Tetragonal HgZn2Te3 from first principles

The starting structure is that of ZnTe (F-43m), with 1/3 of the Zn replaced by Hg in one ordered arrangement.

Method
PBEsol: plane-wave DFT (VASP), gave the structure
HSE06@PBE: hybrid DFT (GPAW), at the PBEsol geometry

Computing times, on virtual CPUs of a shared server
Method | k-points | One run
PBEsol (VASP) | 6×6×6 | not given
r2SCAN (VASP) | 6×6×6 | not given
HSE06@PBE (GPAW) | 3×3×3 | 4.9 min on 2 CPUs
One run is the wall time to compute the 6-atom cell from scratch, at fixed geometry with those k-points, plus any analysis of its bands, orbitals and charges, which differs between methods.

Spin-orbit coupling is left out of the properties listed below, though the crystal holds Hg and Te. For the thermal conductivity, force constants were fitted to randomly displaced supercells, with k-meshes of their own, for the phonons' Boltzmann equation with three-phonon, four-phonon and isotope scattering. The crystal is perfect, ordered and at its 0 K volume, and conduction by electrons is left out. With PBEsol, half of 51 measured crystals came within a fifth and nine in ten within a factor of 1.7, not counting the softest and most anharmonic, for which no value is given. A random alloy can conduct several times less than an ordered one. A learned potential lacks long-range dipole forces, and is typically 10 to 25% from DFT.

Structure
The crystal is tetragonal (I-4m2). Its primitive cell in POSCAR format:
HgZn2Te3
1.0
0 -4.3895 0
-4.3895 0 0
2.1948 -2.1948 -9.3533
Zn Te Hg
2 3 1
Direct
0.8291 0.1709 0.3418
0.1709 0.8291 0.6582
0.9073 0.5927 0.1855
0.25 0.25 0.5
0.5927 0.9073 0.8145
0.5 0.5 0

Properties
Property | Method and value
Band gap (eV) | PBEsol gives 0.39, HSE06@PBE gives 1.30
Formation energy (eV/atom) | PBEsol gives −0.303
Volume per atom (Å³) | PBEsol gives 30.04
Mean lattice thermal conductivity at 300 K (W/(m K)) | PBEsol gives 2.35

In PBEsol the gap is direct; the valence edge is mainly Te p; the conduction edge is mainly Te s, Zn s and Hg s.

Stability
At 0 K, PBEsol finds no imaginary vibration at the zone centre.